Relaxed structures: AuScBr4

In AuScBr4, every Br atom was replaced by Cl or I. Each began in the structure of AuScBr4, and the atoms and the lattice relaxed within its symmetry.

AuScCl4 (C2/m), held on the lattice of AuScBr4, relaxed in PBE+D3(BJ) (VASP):
{"group": "C2/m", "cell": {"a": 12.544, "b": 3.889, "c": 7.247, "beta": 96.23}, "sites": [["Au", "2d", 0, 0.5, 0.5], ["Cl", "4i", 0.0869, 0, 0.3263], ["Cl", "4i", 0.1222, 0.5, 0.9325], ["Sc", "2a", 0, 0, 0]]}
